Crystal record: WNiCu2 (P4mm)

WNiCu2 was built from MoNiCu2 (P4mm) by replacing Mo by W.

How was it computed?
Structure relaxed by r2SCAN in our DFT code. Relaxed separately: the hybrid HSE06 (our DFT code), PBEsol (our DFT code) and the machine-learned potential MACE-MPA-0.

Computing times, on virtual CPUs of a shared Intel Xeon server
Method | k-points | One run
r2SCAN (our DFT code) | 14×14×5 | 1.7 min on 1 CPU
r2SCAN (VASP) | 14×14×5 | not given
PBEsol (our DFT code) | 14×14×5 | 66 s on 1 CPU
r2SCAN+rVV10 (our DFT code) | 14×14×5 | 51 s on 1 CPU
r2SCAN-L (VASP) | 14×14×5 | not given
HISS (our DFT code) | 11×11×4 | 2.1 min on 2 CPUs
HSE06 (our DFT code) | 11×11×4 | 2.5 min on 2 CPUs
MACE-MPA-0 | n/a | under 1 s on 1 CPU
One run is the wall time to compute the 4-atom cell from scratch, at fixed geometry with those k-points, plus any analysis of its bands, orbitals and charges, which differs between methods.

The properties listed below are for a state with no moment on Ni. HSE06 tends to make a metal's bands too wide and its moments too large, so a GGA is often nearer to measurement. The density of states is a broadened average over interpolated bands, and can be 20% or more from the value at the Fermi level itself.

Where are the atoms?
The crystal is tetragonal (P4mm). Its primitive cell in POSCAR format:
WNiCu2
1.0
2.6247 0 0
0 2.6247 0
0 0 7.1511
Ni Cu W
1 2 1
Direct
0.5 0.5 0.2551
0 0 0.4859
0.5 0.5 0.7209
0 0 0.9991

What is known of its stability?
At 0 K, r2SCAN finds no imaginary vibration at the zone centre. In r2SCAN it is unstable against its elements.

What does the calculation predict?
Formation energy (eV/atom): r2SCAN gives 0.133, HSE06 gives 0.213, PBEsol gives 0.093, MACE-MPA-0 gives 0.100
Volume per atom (Å³): r2SCAN gives 12.32, HSE06 gives 12.50, PBEsol gives 12.19, MACE-MPA-0 gives 12.83
Bulk modulus (GPa): HSE06 gives 189, PBEsol gives 216, MACE-MPA-0 gives 181
Density of states at E_F (states/eV per atom): r2SCAN gives 0.60, HSE06 gives 0.51, PBEsol gives 0.62
Shear modulus (GPa): HSE06 gives 73, PBEsol gives 89, MACE-MPA-0 gives 62
Debye temperature from elasticity (K): HSE06 gives 351, PBEsol gives 385, MACE-MPA-0 gives 325

It has no band gap in r2SCAN, and the states at the Fermi level are mainly W d and Ni d. It has none in HISS or HSE06 either. The force field EAM has no result, as it relaxes the crystal to another structure.